Relaxed structures: IrAl2

In IrAl2, every Ir atom was replaced by Ru, Rh or Pt. Each began in the structure of IrAl2, and the atoms and the lattice relaxed within its symmetry.

PtAl2 (P4/mmm), unstable to distortion according to a learned potential, relaxed in PBEsol (Quantum ESPRESSO):
{"group": "P4/mmm", "cell": {"a": 4.176, "c": 2.984}, "sites": [["Al", "2f", 0, 0.5, 0], ["Pt", "1b", 0, 0, 0.5]]}
